Relaxed structures: ScGaO3

In ScGaO3, one O atom in 24 (next to 1 Ga and 2 Sc) was replaced by H or P. All runs used one cell of 40 atoms, in which the atoms and the lattice relaxed.

ScGaO3 (C2/c), relaxed in r2SCAN:
{"group": "C2/c", "cell": {"a": 9.752, "b": 9.09, "c": 5.386, "beta": 100.1}, "sites": [["Ga", "8f", 0.1952, 0.4077, 0.8], ["O", "8f", 0.1113, 0.0919, 0.1246], ["O", "8f", 0.1132, 0.2548, 0.6121], ["O", "8f", 0.1381, 0.4244, 0.1118], ["Sc", "4e", 0, 0.0962, 0.75], ["Sc", "4e", 0, 0.2812, 0.25]]}

ScGaO3 (C2/c), relaxed in HSE12s:
{"group": "C2/c", "cell": {"a": 9.703, "b": 9.062, "c": 5.366, "beta": 100.14}, "sites": [["Ga", "8f", 0.1949, 0.4078, 0.8004], ["O", "8f", 0.1113, 0.0918, 0.1247], ["O", "8f", 0.1123, 0.2556, 0.6126], ["O", "8f", 0.1385, 0.4247, 0.1121], ["Sc", "4e", 0, 0.096, 0.75], ["Sc", "4e", 0, 0.2809, 0.25]]}

H substituting for O (next to 1 Ga and 2 Sc) in ScGaO3 (C2/c), 1 in 24, spin-polarized, relaxed in HSE06:
40
Lattice="3.9378 -4.5145 5.3163 3.932 4.5588 5.3588 -5.8055 4.5651 5.3378" pbc="T T T"
O 0.512 -0.817 3.321
O 0.501 2.355 3.286
Ga 2.331 -0.788 3.714
Sc -0.699 0.866 3.98
O 3.061 -2.145 4.677
O 2.68 0.738 4.725
O -1.967 2.31 4.678
O 2.986 3.748 4.684
O 0.027 0.878 5.983
O 0.294 3.846 5.954
Ga 1.848 0.892 6.386
Ga -3.021 5.43 6.408
Sc -1.267 2.567 6.545
Sc 3.712 -1.958 6.668
Sc 3.683 3.697 6.678
Ga 0.65 5.353 7
O 2.226 -0.645 7.364
O 2.451 2.252 7.44
O -2.627 3.889 7.393
O 2.482 5.392 7.363
H -0.411 2.35 8.431
O -0.417 -0.774 8.644
O 4.719 0.76 8.659
O -0.19 5.163 8.657
Ga 1.399 -0.784 9.016
Sc -1.567 0.943 9.328
Sc 3.245 2.048 9.373
Sc -1.603 6.557 9.367
Ga 5.101 -0.791 9.612
Ga 0.186 3.603 9.69
O 1.738 0.729 10.048
O 2.063 3.756 10.049
O 3.983 2.239 11.307
O -0.888 6.824 11.297
O -0.907 0.87 11.375
O -0.655 3.937 11.365
Sc 2.767 3.723 12.018
Ga -0.262 5.454 12.328
O 1.565 5.45 12.691
O 1.56 2.27 12.758

H substituting for O (next to 1 Ga and 2 Sc) in ScGaO3 (C2/c), 1 in 24, spin-polarized, relaxed in r2SCAN:
40
Lattice="3.9396 -4.5145 5.3148 3.9341 4.5571 5.3557 -5.8075 4.5632 5.3342" pbc="T T T"
O 0.512 -0.819 3.319
O 0.512 2.347 3.283
Ga 2.325 -0.79 3.717
Sc -0.701 0.865 3.981
O 3.05 -2.153 4.675
O 2.684 0.736 4.726
O -1.977 2.303 4.681
O 2.985 3.745 4.677
O 0.296 3.848 5.947
O 0.031 0.877 5.982
Ga 1.848 0.889 6.385
Ga -3.024 5.426 6.408
Sc -1.263 2.572 6.55
Sc 3.713 -1.957 6.665
Sc 3.684 3.696 6.675
Ga 0.655 5.357 6.991
O 2.232 -0.646 7.367
O 2.442 2.256 7.436
O -2.626 3.889 7.397
O 2.483 5.392 7.357
H -0.398 2.353 8.456
O -0.415 -0.777 8.642
O 4.72 0.755 8.647
O -0.189 5.167 8.644
Ga 1.399 -0.787 9.017
Sc -1.58 0.928 9.323
Sc 3.248 2.042 9.368
Sc -1.602 6.552 9.36
Ga 5.104 -0.794 9.605
Ga 0.19 3.605 9.668
O 1.741 0.727 10.049
O 2.059 3.752 10.04
O 3.997 2.246 11.298
O -0.655 3.932 11.342
O -0.88 6.825 11.29
O -0.903 0.871 11.367
Sc 2.768 3.723 12.011
Ga -0.26 5.447 12.313
O 1.563 5.443 12.683
O 1.552 2.273 12.751

H substituting for O (next to 1 Ga and 2 Sc) in ScGaO3 (C2/c), 1 in 24, spin-polarized, relaxed in HSE12s:
40
Lattice="3.9179 -4.4964 5.2978 3.9106 4.5411 5.3418 -5.7765 4.5491 5.3214" pbc="T T T"
O 0.511 -0.814 3.31
O 0.498 2.35 3.277
Ga 2.32 -0.782 3.7
Sc -0.696 0.861 3.967
O 3.045 -2.133 4.659
O 2.663 0.733 4.711
O -1.96 2.302 4.659
O 2.969 3.733 4.667
O 0.293 3.835 5.931
O 0.027 0.876 5.963
Ga 1.838 0.889 6.365
Ga -3.007 5.409 6.388
Sc -1.262 2.561 6.52
Sc 3.69 -1.948 6.644
Sc 3.661 3.686 6.657
Ga 0.642 5.33 6.979
O 2.213 -0.637 7.341
O 2.465 5.371 7.339
O 2.437 2.241 7.415
O -2.618 3.878 7.37
H -0.409 2.334 8.385
O -0.414 -0.768 8.617
O 4.696 0.756 8.631
O -0.19 5.136 8.629
Ga 1.394 -0.779 8.985
Sc -1.553 0.945 9.296
Sc 3.227 2.04 9.345
Sc -1.597 6.534 9.339
Ga 5.074 -0.786 9.579
Ga 0.184 3.594 9.667
O 1.73 0.72 10.02
O 2.049 3.743 10.018
O -0.903 0.868 11.338
O 3.961 2.229 11.275
O -0.651 3.931 11.332
O -0.884 6.798 11.264
Sc 2.751 3.713 11.981
Ga -0.264 5.438 12.292
O 1.552 2.258 12.715
O 1.554 5.43 12.652

P substituting for O (next to 1 Ga and 2 Sc) in ScGaO3 (C2/c), 1 in 24, spin-polarized, relaxed in HSE06:
40
Lattice="3.9179 -4.558 5.3666 3.9949 4.6603 5.3972 -5.7629 4.5774 5.3516" pbc="T T T"
O 0.52 -0.857 3.337
O 0.533 2.394 3.255
Ga 2.342 -0.774 3.743
Sc -0.655 0.887 3.984
O -1.926 2.343 4.631
O 3.019 -2.157 4.724
O 2.703 0.746 4.757
O 2.948 3.741 4.767
O 0.063 0.867 5.943
O 0.306 3.937 5.963
Ga 1.865 0.909 6.43
Ga -2.993 5.5 6.41
Sc -1.283 2.641 6.511
Sc 3.704 -1.973 6.692
Sc 3.762 3.749 6.762
Ga 0.714 5.427 7.024
O 2.206 -0.645 7.413
O -2.602 3.957 7.427
O 2.553 5.466 7.388
O 2.58 2.239 7.491
P 0.076 2.176 8.601
O -0.48 -0.869 8.725
O -0.079 5.423 8.72
O 4.776 0.792 8.752
Ga 1.354 -0.764 9.074
Sc -1.812 0.762 9.412
Sc -1.587 6.647 9.386
Sc 3.303 2.089 9.475
Ga 5.042 -0.805 9.68
Ga 0.352 3.975 9.829
O 1.897 0.648 10.192
O 2.196 3.917 10.167
O -0.803 6.889 11.341
O -0.913 0.831 11.419
O 4.053 2.293 11.381
O -0.605 4.011 11.431
Sc 2.885 3.802 12.109
Ga -0.227 5.53 12.413
O 1.601 2.319 12.785
O 1.61 5.533 12.766

P substituting for O (next to 1 Ga and 2 Sc) in ScGaO3 (C2/c), 1 in 24, spin-polarized, relaxed in PBEsol:
40
Lattice="3.9164 -4.5328 5.3654 3.9955 4.643 5.4016 -5.7347 4.5579 5.3365" pbc="T T T"
O 0.546 2.371 3.247
O 0.51 -0.851 3.328
Ga 2.327 -0.764 3.756
Sc -0.667 0.888 3.981
O -1.933 2.327 4.627
O 3.027 -2.144 4.728
O 2.701 0.763 4.764
O 2.962 3.746 4.769
O 0.058 0.86 5.922
O 0.338 3.895 5.975
Ga 1.854 0.914 6.433
Sc -1.279 2.646 6.504
Sc 3.7 -1.961 6.694
Sc 3.768 3.755 6.76
Ga 0.73 5.406 7.018
O 2.223 -0.64 7.412
O -2.581 3.943 7.43
O 2.569 5.456 7.384
O 2.548 2.263 7.502
P 0.18 2.111 8.533
O -0.469 -0.868 8.712
O 4.769 0.804 8.747
O -0.071 5.395 8.71
Ga 1.36 -0.729 9.075
Sc -1.77 0.773 9.384
Sc -1.562 6.623 9.379
Sc 3.307 2.094 9.483
Ga 5.052 -0.798 9.673
Ga 0.352 3.912 9.79
O 1.972 0.628 10.236
O 2.203 3.894 10.163
O -0.786 6.868 11.328
O -0.883 0.839 11.388
O 4.079 2.304 11.37
O -0.583 3.978 11.409
Ga 0.948 0.959 11.779
Sc 2.899 3.8 12.101
Ga -0.195 5.504 12.391
O 1.614 2.339 12.791
O 1.642 5.525 12.758

P substituting for O (next to 1 Ga and 2 Sc) in ScGaO3 (C2/c), 1 in 24, spin-polarized, relaxed in r2SCAN:
40
Lattice="3.9175 -4.5568 5.3677 3.9932 4.6599 5.3999 -5.7612 4.5783 5.3537" pbc="T T T"
O 0.52 -0.858 3.339
O 0.542 2.39 3.256
Ga 2.338 -0.771 3.747
Sc -0.655 0.885 3.985
O -1.934 2.336 4.629
O 3.006 -2.157 4.728
O 2.705 0.747 4.762
O 2.945 3.736 4.772
O 0.066 0.867 5.944
O 0.306 3.936 5.966
Ga 1.865 0.908 6.432
Sc -1.287 2.644 6.515
Sc 3.701 -1.972 6.695
Sc 3.765 3.751 6.762
Ga 0.717 5.426 7.026
O 2.207 -0.645 7.42
O -2.6 3.962 7.436
O 2.552 5.467 7.389
O 2.58 2.238 7.49
P 0.075 2.177 8.607
O -0.479 -0.866 8.73
O -0.079 5.426 8.72
O 4.778 0.793 8.756
Ga 1.351 -0.765 9.079
Sc -1.818 0.766 9.41
Sc -1.587 6.648 9.389
Sc 3.303 2.09 9.479
Ga 5.043 -0.805 9.683
Ga 0.347 3.974 9.829
O 1.902 0.644 10.201
O 2.191 3.916 10.169
O -0.789 6.895 11.342
O -0.91 0.833 11.423
O 4.062 2.297 11.385
O -0.61 4.013 11.433
Ga 0.923 0.946 11.782
Sc 2.887 3.806 12.113
Ga -0.226 5.532 12.416
O 1.595 2.327 12.788
O 1.609 5.534 12.766

P substituting for O (next to 1 Ga and 2 Sc) in ScGaO3 (C2/c), 1 in 24, spin-polarized, relaxed in HSE12s:
40
Lattice="3.8996 -4.542 5.3472 3.9736 4.6426 5.3784 -5.7373 4.5626 5.3345" pbc="T T T"
O 0.529 2.389 3.245
O 0.518 -0.854 3.327
Ga 2.332 -0.774 3.729
Sc -0.649 0.881 3.969
O -1.919 2.333 4.611
O 3.003 -2.15 4.706
O 2.687 0.737 4.741
O 2.93 3.724 4.749
O 0.064 0.868 5.925
O 0.304 3.927 5.94
Ga 1.858 0.903 6.406
Ga -2.98 5.478 6.388
Sc -1.28 2.632 6.487
Sc 3.684 -1.967 6.667
Sc 3.741 3.736 6.739
Ga 0.707 5.408 6.999
O 2.19 -0.641 7.389
O -2.597 3.945 7.403
O 2.537 5.444 7.362
O 2.569 2.224 7.462
P 0.07 2.181 8.576
O -0.478 -0.863 8.698
O 4.754 0.785 8.721
O -0.079 5.405 8.688
Ga 1.347 -0.765 9.043
Sc -1.803 0.757 9.38
Sc 3.283 2.078 9.442
Sc -1.585 6.624 9.355
Ga 5.015 -0.801 9.646
Ga 0.35 3.975 9.801
O 2.183 3.905 10.131
O 1.884 0.637 10.16
O 4.032 2.283 11.343
O -0.802 6.862 11.304
O -0.91 0.828 11.38
O -0.604 4.004 11.391
Sc 2.87 3.793 12.068
Ga -0.231 5.512 12.373
O 1.591 2.308 12.737
O 1.597 5.511 12.721
